Relaxed structures: Cu2ZnSnS4

In Cu2ZnSnS4, every Sn atom was replaced by Hf or Pb. Each began in the structure of Cu2ZnSnS4, and the atoms and the lattice relaxed within its symmetry.

Cu2ZnSnS4 (I-42m), relaxed in r2SCAN50 (our DFT code):
{"group": "I-42m", "cell": {"a": 5.401, "c": 10.978}, "sites": [["Cu", "4d", 0, 0.5, 0.25], ["S", "8i", 0.2471, 0.2471, 0.8726], ["Sn", "2b", 0, 0, 0.5], ["Zn", "2a", 0, 0, 0]]}

Cu2ZnSnS4 (I-42m), relaxed in optB88-vdW (CP2K):
{"group": "I-42m", "cell": {"a": 5.486, "c": 11.037}, "sites": [["Cu", "4d", 0, 0.5, 0.25], ["S", "8i", 0.2409, 0.2409, 0.866], ["Sn", "2b", 0, 0, 0.5], ["Zn", "2a", 0, 0, 0]]}

Cu2ZnHfS4 (I-42m), relaxed in PBEsol (our DFT code):
{"group": "I-42m", "cell": {"a": 5.408, "c": 10.504}, "sites": [["Cu", "4d", 0, 0.5, 0.25], ["Hf", "2b", 0, 0, 0.5], ["S", "8i", 0.2437, 0.2437, 0.8679], ["Zn", "2a", 0, 0, 0]]}

Cu2ZnHfS4 (I-42m), relaxed in r2SCAN50 (our DFT code):
{"group": "I-42m", "cell": {"a": 5.481, "c": 10.8}, "sites": [["Cu", "4d", 0, 0.5, 0.25], ["Hf", "2b", 0, 0, 0.5], ["S", "8i", 0.2461, 0.2461, 0.8733], ["Zn", "2a", 0, 0, 0]]}

Cu2ZnHfS4 (I-42m), relaxed in HSE06 (our DFT code):
{"group": "I-42m", "cell": {"a": 5.491, "c": 10.737}, "sites": [["Cu", "4d", 0, 0.5, 0.25], ["Hf", "2b", 0, 0, 0.5], ["S", "8i", 0.2459, 0.2459, 0.8713], ["Zn", "2a", 0, 0, 0]]}

Cu2ZnHfS4 (I-42m), relaxed in optB88-vdW (CP2K):
{"group": "I-42m", "cell": {"a": 5.5, "c": 10.739}, "sites": [["Cu", "4d", 0, 0.5, 0.25], ["Hf", "2b", 0, 0, 0.5], ["S", "8i", 0.2464, 0.2464, 0.8701], ["Zn", "2a", 0, 0, 0]]}

Cu2ZnPbS4 (I-42m), relaxed in HSE06 (our DFT code):
{"group": "I-42m", "cell": {"a": 5.499, "c": 11.003}, "sites": [["Cu", "4d", 0, 0.5, 0.25], ["Pb", "2b", 0, 0, 0.5], ["S", "8i", 0.2366, 0.2366, 0.8655], ["Zn", "2a", 0, 0, 0]]}

Cu2ZnPbS4 (I-42m), relaxed in optB88-vdW (CP2K):
{"group": "I-42m", "cell": {"a": 5.616, "c": 11.023}, "sites": [["Cu", "4d", 0, 0.5, 0.25], ["Pb", "2b", 0, 0, 0.5], ["S", "8i", 0.2263, 0.2263, 0.8593], ["Zn", "2a", 0, 0, 0]]}
